Relaxed structures: Ga3Al2P4Sb

One point defect at a time was put into Ga3Al2P4Sb: Ga-on-Al antisite (next to 2 P and 2 Sb); P-on-Ga antisite (site 1 of 3). The perfect cell has 50 atoms. Its lattice was held, and the atoms relaxed.

A neutral Ga-on-Al antisite (next to 2 P and 2 Sb) in Ga3Al2P4Sb (Imm2), 50-atom cell, relaxed in HSE06:
50
Lattice="-7.9266 3.9654 0 -3.9633 -7.9308 0 -5.945 -1.9827 14.001" pbc="T T T"
P -9.908 -3.966 1.332
P -5.946 -3.965 1.332
P -9.907 -0.002 1.333
P -5.945 0 1.335
P -1.983 0.002 1.333
Ga -5.949 -5.945 2.668
Ga -9.904 -1.985 2.668
Ga -5.949 -1.985 2.669
Ga -1.982 -1.983 2.662
Ga -5.941 1.985 2.669
P -7.927 -5.941 4.019
P -11.89 -1.983 4.009
P -7.927 -1.989 4.019
P -3.963 -1.981 4.01
P -7.927 1.981 4.01
Al -11.896 -3.966 5.337
Al -3.957 -3.965 5.337
Al -7.927 -0.002 5.343
Al -3.963 0.002 5.343
Ga -7.927 -3.965 5.37
Sb -13.872 -3.966 7.013
Sb -9.921 -3.966 7.009
Sb -5.933 -3.965 7.009
Sb -9.908 0 7.013
Sb -5.945 0 7.011
Ga -13.872 -5.948 8.66
Ga -9.907 -5.948 8.657
Ga -13.873 -1.982 8.658
Ga -9.907 -1.983 8.658
Ga -5.946 -1.983 8.657
P -11.889 -5.948 9.998
P -7.927 -5.948 9.998
P -11.89 -1.983 9.997
P -7.927 -1.983 9.998
P -11.891 1.982 9.998
Al -11.89 -7.931 11.326
Al -15.853 -3.965 11.326
Al -11.89 -3.965 11.326
Al -7.927 -3.965 11.327
Al -11.89 0 11.326
P -9.908 -7.931 12.656
P -13.871 -3.965 12.656
P -9.908 -3.966 12.656
P -13.871 0 12.656
P -9.909 -0.001 12.656
Ga -13.872 -5.948 13.995
Ga -9.908 -5.949 13.997
Ga -13.87 -1.982 13.997
Ga -9.909 -1.983 13.997
Ga -5.945 -1.982 13.997

A neutral Ga-on-Al antisite (next to 2 P and 2 Sb) in Ga3Al2P4Sb (Imm2), 50-atom cell, relaxed in PBEsol:
50
Lattice="-7.9009 3.9545 0 -3.9504 -7.9089 0 -5.9257 -1.9772 13.9448" pbc="T T T"
Ga -3.95 -3.956 0
Ga -7.899 0.001 0
Ga -3.952 -0.001 0
Ga 0 0.001 0
P -9.875 -3.955 1.326
P -5.927 -3.954 1.326
P -9.874 -0.003 1.327
P -5.926 0 1.331
P -1.977 0.003 1.327
Ga -1.975 -1.977 2.644
Ga -5.932 -5.927 2.652
Ga -9.87 -1.982 2.652
Ga -5.931 -1.98 2.653
Ga -5.92 1.98 2.653
P -7.901 -5.918 3.997
P -11.851 -1.977 3.981
P -7.901 -1.991 3.997
P -3.95 -1.973 3.982
P -7.902 1.973 3.982
Al -11.859 -3.956 5.307
Ga -7.901 -3.954 5.345
Al -3.943 -3.953 5.307
Al -7.902 -0.005 5.315
Al -3.949 0.005 5.315
Sb -13.826 -3.955 6.991
Sb -9.889 -3.955 6.98
Sb -5.913 -3.954 6.98
Sb -9.876 0 6.991
Sb -5.926 0 6.987
Ga -13.827 -5.932 8.631
Ga -9.874 -5.93 8.626
Ga -13.829 -1.974 8.627
Ga -9.874 -1.98 8.627
Ga -5.928 -1.979 8.626
P -11.85 -5.931 9.957
P -7.901 -5.931 9.957
P -11.851 -1.977 9.955
P -7.901 -1.978 9.957
P -11.853 1.977 9.957
Al -11.851 -7.909 11.284
Al -15.802 -3.954 11.284
Al -11.851 -3.954 11.284
Al -7.901 -3.954 11.286
Al -11.851 -0.001 11.284
P -9.876 -7.909 12.613
P -13.826 -3.953 12.614
P -9.876 -3.955 12.615
P -13.826 0.001 12.615
P -9.876 -0.001 12.614
Ga -13.827 -5.932 13.942

A neutral Ga-on-Al antisite (next to 2 P and 2 Sb) in Ga3Al2P4Sb (Imm2), 50-atom cell, relaxed in r2SCAN:
50
Lattice="-7.9192 3.9626 0 -3.9596 -7.9252 0 -5.9394 -1.9813 13.9865" pbc="T T T"
Ga -3.959 -3.964 -0.001
Ga -7.918 0.001 -0.001
Ga -3.961 -0.001 -0.001
Ga 0 0.001 -0.001
P -9.898 -3.963 1.33
P -5.94 -3.962 1.33
P -9.898 -0.002 1.331
P -5.939 0 1.335
P -1.981 0.002 1.331
Ga -5.945 -5.94 2.662
Ga -9.894 -1.985 2.662
Ga -5.944 -1.984 2.663
Ga -1.98 -1.981 2.654
Ga -5.935 1.984 2.663
P -7.919 -5.933 4.011
P -11.879 -1.981 3.998
P -7.919 -1.992 4.011
P -3.959 -1.978 4
P -7.92 1.978 4
Al -11.885 -3.964 5.326
Al -3.954 -3.961 5.326
Al -7.92 -0.004 5.334
Al -3.959 0.004 5.334
Ga -7.919 -3.963 5.362
Sb -13.858 -3.963 7.009
Sb -9.911 -3.963 7.002
Sb -5.928 -3.962 7.002
Sb -9.9 0 7.009
Sb -5.939 0 7.007
Ga -9.897 -5.943 8.649
Ga -13.861 -1.98 8.65
Ga -9.897 -1.983 8.65
Ga -5.942 -1.982 8.649
Ga -13.859 -5.944 8.653
P -11.878 -5.943 9.987
P -7.919 -5.943 9.988
P -11.879 -1.981 9.986
P -7.919 -1.982 9.988
P -11.88 1.981 9.987
Al -11.879 -7.925 11.317
Al -15.838 -3.963 11.317
Al -11.879 -3.962 11.316
Al -7.919 -3.963 11.318
Al -11.879 0 11.316
P -9.899 -7.925 12.648
P -13.858 -3.962 12.648
P -9.899 -3.963 12.649
P -13.859 0 12.649
P -9.899 -0.001 12.648
Ga -13.859 -5.944 13.983

A neutral Ga-on-Al antisite (next to 2 P and 2 Sb) in Ga3Al2P4Sb (Imm2), 50-atom cell, relaxed in r2SCAN+rVV10:
50
Lattice="-7.8988 3.9526 0 -3.9494 -7.9051 0 -5.9241 -1.9763 13.9458" pbc="T T T"
Ga -3.949 -3.954 0
Ga -7.897 0.001 0
Ga -3.951 -0.001 0
Ga 0 0.001 0
P -9.873 -3.953 1.326
P -5.925 -3.952 1.326
P -9.872 -0.003 1.328
P -5.924 0 1.332
P -1.976 0.003 1.328
Ga -1.975 -1.976 2.646
Ga -5.93 -5.925 2.653
Ga -9.868 -1.981 2.653
Ga -5.929 -1.979 2.654
Ga -5.919 1.979 2.654
P -7.899 -5.917 3.998
P -11.848 -1.976 3.985
P -7.899 -1.988 3.998
P -3.949 -1.972 3.986
P -7.9 1.972 3.986
Al -11.854 -3.954 5.31
Ga -7.899 -3.953 5.345
Al -3.944 -3.951 5.31
Al -7.9 -0.005 5.318
Al -3.948 0.005 5.318
Sb -13.822 -3.953 6.99
Sb -9.884 -3.953 6.981
Sb -5.913 -3.952 6.981
Sb -9.874 0 6.99
Sb -5.924 0 6.987
Ga -13.823 -5.929 8.629
Ga -9.871 -5.928 8.625
Ga -13.825 -1.974 8.625
Ga -9.871 -1.978 8.625
Ga -5.926 -1.977 8.625
P -11.847 -5.928 9.957
P -7.899 -5.928 9.958
P -11.848 -1.976 9.956
P -7.899 -1.977 9.958
P -11.85 1.976 9.957
Al -11.848 -7.905 11.284
Al -15.798 -3.953 11.284
Al -11.848 -3.952 11.284
Al -7.899 -3.953 11.286
Al -11.848 -0.001 11.284
P -9.874 -7.905 12.613
P -13.823 -3.952 12.613
P -9.874 -3.953 12.614
P -13.823 0 12.614
P -9.874 -0.001 12.613
Ga -13.823 -5.929 13.943

A neutral P-on-Ga antisite (site 1 of 3) in Ga3Al2P4Sb (Imm2), 50-atom cell, relaxed in HSE06:
50
Lattice="-7.9266 3.9654 0 -3.9633 -7.9308 0 -5.945 -1.9827 14.001" pbc="T T T"
Ga -3.938 -3.995 0.011
Ga -7.952 0.029 0.011
P -11.89 -3.965 0.073
P -9.738 -3.964 1.295
P -5.886 -3.971 1.34
P -9.908 0 1.338
P -6.004 0.006 1.34
P -2.152 -0.001 1.295
Ga -5.967 -5.97 2.645
Ga -9.878 -2.004 2.644
Ga -2.012 -1.962 2.644
Ga -5.923 2.004 2.645
Ga -5.945 -1.983 2.668
P -7.927 -5.948 4.023
P -11.886 -2.008 3.973
P -7.921 -1.981 4.02
P -3.969 -1.985 4.02
P -7.931 2.008 3.973
Al -11.89 -3.965 5.338
Al -3.971 -3.991 5.32
Al -7.919 0.025 5.32
Al -7.934 -3.964 5.354
Al -3.956 -0.001 5.354
Sb -13.862 -3.959 7.026
Sb -9.918 -3.972 7.026
Sb -5.943 -3.983 7.011
Sb -9.908 0 6.985
Sb -5.947 0.017 7.011
Ga -5.945 -1.983 8.635
Ga -13.856 -5.96 8.65
Ga -9.901 -5.95 8.687
Ga -13.879 -1.981 8.687
Ga -9.923 -1.97 8.65
P -11.887 -5.972 10.021
P -11.893 -1.959 10.021
P -7.93 -1.99 9.974
P -11.887 1.99 9.974
P -7.927 -5.948 10.05
Al -15.835 -3.999 11.345
Al -11.89 -3.965 11.316
Al -7.945 -3.932 11.345
Al -11.882 0.046 11.336
Al -7.934 -0.046 11.336
P -9.903 -8.015 12.678
P -9.927 -3.991 12.658
P -13.853 -3.94 12.658
P -9.908 0 12.655
P -13.876 0.084 12.678
Ga -13.757 -5.939 13.982
Ga -10.023 -1.992 13.982

A neutral P-on-Ga antisite (site 1 of 3) in Ga3Al2P4Sb (Imm2), 50-atom cell, relaxed in PBEsol:
50
Lattice="-7.9009 3.9545 0 -3.9504 -7.9089 0 -5.9257 -1.9772 13.9448" pbc="T T T"
P -11.851 -3.954 0.038
Ga -3.937 -3.955 0.009
Ga -7.914 0 0.009
P -9.783 -3.955 1.307
P -5.897 -3.954 1.326
P -9.876 0 1.326
P -5.954 -0.001 1.326
P -2.069 0.001 1.307
Ga -5.931 -5.935 2.636
Ga -9.868 -1.983 2.637
Ga -5.926 -1.977 2.649
Ga -1.983 -1.972 2.637
Ga -5.921 1.98 2.636
P -7.901 -5.932 3.981
P -11.85 -1.991 3.968
P -7.902 -1.977 3.984
P -3.95 -1.977 3.984
P -7.902 1.991 3.968
Al -11.851 -3.954 5.318
Al -7.909 -3.955 5.317
Al -3.954 -3.965 5.304
Al -7.897 0.011 5.304
Al -3.942 0 5.317
Sb -9.88 -3.962 7
Sb -5.928 -3.964 6.985
Sb -13.822 -3.947 7
Sb -9.876 0 6.976
Sb -5.923 0.01 6.985
Ga -13.818 -5.938 8.628
Ga -9.884 -1.971 8.628
Ga -5.926 -1.977 8.614
Ga -9.871 -5.937 8.651
Ga -13.832 -1.972 8.651
P -7.899 -1.982 9.946
P -11.853 1.982 9.946
P -11.849 -5.948 9.975
P -7.901 -5.932 9.994
P -11.853 -1.961 9.975
Al -11.854 -7.935 11.292
Al -15.792 -3.973 11.298
Al -11.851 -3.954 11.28
Al -7.911 -3.936 11.298
Al -11.848 0.026 11.292
P -9.873 -7.927 12.624
P -9.886 -3.962 12.615
P -13.816 -3.947 12.615
P -13.83 0.018 12.624
P -9.876 0 12.612
Ga -13.763 -5.929 13.928
Ga -9.94 -1.98 13.928

A neutral P-on-Ga antisite (site 1 of 3) in Ga3Al2P4Sb (Imm2), 50-atom cell, relaxed in r2SCAN:
50
Lattice="-7.9192 3.9626 0 -3.9596 -7.9252 0 -5.9394 -1.9813 13.9865" pbc="T T T"
P -11.879 -3.963 0.044
Ga -3.943 -3.968 0.009
Ga -7.936 0.005 0.009
P -9.769 -3.963 1.323
P -5.901 -3.964 1.333
P -9.899 0 1.332
P -5.977 0.002 1.333
P -2.109 0 1.323
Ga -5.952 -5.95 2.648
Ga -9.882 -1.988 2.648
Ga -1.997 -1.974 2.648
Ga -5.927 1.988 2.648
Ga -5.939 -1.981 2.659
P -7.919 -5.944 4.009
P -11.876 -1.997 3.979
P -7.915 -1.978 4.007
P -3.963 -1.985 4.007
P -7.922 1.997 3.979
Al -11.879 -3.963 5.333
Al -7.926 -3.961 5.34
Al -3.965 -3.979 5.322
Al -7.914 0.016 5.322
Al -3.953 -0.002 5.34
Sb -13.853 -3.956 7.017
Sb -9.905 -3.969 7.017
Sb -5.94 -3.972 7.006
Sb -9.899 0 6.992
Sb -5.939 0.009 7.006
Ga -13.851 -5.95 8.647
Ga -9.907 -1.975 8.647
Ga -5.939 -1.981 8.637
Ga -9.895 -5.948 8.67
Ga -13.863 -1.977 8.67
P -11.878 -5.959 10.002
P -7.919 -5.944 10.02
P -11.88 -1.967 10.002
P -7.92 -1.986 9.975
P -11.878 1.986 9.975
Al -11.885 -7.951 11.32
Al -15.824 -3.981 11.327
Al -11.879 -3.963 11.311
Al -7.933 -3.944 11.327
Al -11.873 0.026 11.32
P -9.895 -7.947 12.649
P -13.847 -3.953 12.649
P -9.911 -3.972 12.649
P -13.862 0.021 12.649
P -9.899 0 12.646
Ga -13.782 -5.941 13.971
Ga -9.976 -1.984 13.971

A neutral P-on-Ga antisite (site 1 of 3) in Ga3Al2P4Sb (Imm2), 50-atom cell, relaxed in r2SCAN+rVV10:
50
Lattice="-7.8988 3.9526 0 -3.9494 -7.9051 0 -5.9241 -1.9763 13.9458" pbc="T T T"
Ga -3.928 -3.971 0.013
Ga -7.921 0.018 0.013
P -11.848 -3.953 0.072
P -9.717 -3.952 1.304
P -5.874 -3.956 1.331
P -9.874 0 1.33
P -5.974 0.004 1.331
P -2.131 0 1.304
Ga -5.942 -5.942 2.633
Ga -9.85 -1.99 2.633
Ga -5.924 -1.976 2.65
Ga -1.999 -1.963 2.633
Ga -5.906 1.99 2.633
P -7.899 -5.929 3.997
P -11.845 -1.998 3.955
P -7.894 -1.974 3.994
P -3.954 -1.979 3.994
P -7.902 1.998 3.955
Al -11.848 -3.953 5.314
Al -7.907 -3.95 5.326
Al -3.956 -3.974 5.298
Al -7.892 0.022 5.298
Al -3.942 -0.002 5.326
Sb -9.882 -3.959 7.001
Sb -5.923 -3.967 6.987
Sb -13.814 -3.946 7.001
Sb -9.874 0 6.965
Sb -5.925 0.014 6.987
Ga -13.811 -5.939 8.62
Ga -9.886 -1.966 8.62
Ga -5.924 -1.976 8.607
Ga -9.867 -5.932 8.652
Ga -13.83 -1.973 8.652
P -7.9 -1.983 9.939
P -11.847 1.983 9.939
P -11.846 -5.95 9.978
P -7.899 -5.929 10.003
P -11.85 -1.955 9.978
Al -11.854 -7.943 11.292
Al -15.782 -3.979 11.3
Al -11.848 -3.953 11.275
Al -7.915 -3.926 11.3
Al -11.842 0.037 11.292
P -9.869 -7.96 12.627
P -9.89 -3.972 12.614
P -13.807 -3.933 12.614
P -9.874 0 12.61
P -13.827 0.055 12.627
Ga -13.723 -5.922 13.928
Ga -9.973 -1.983 13.928
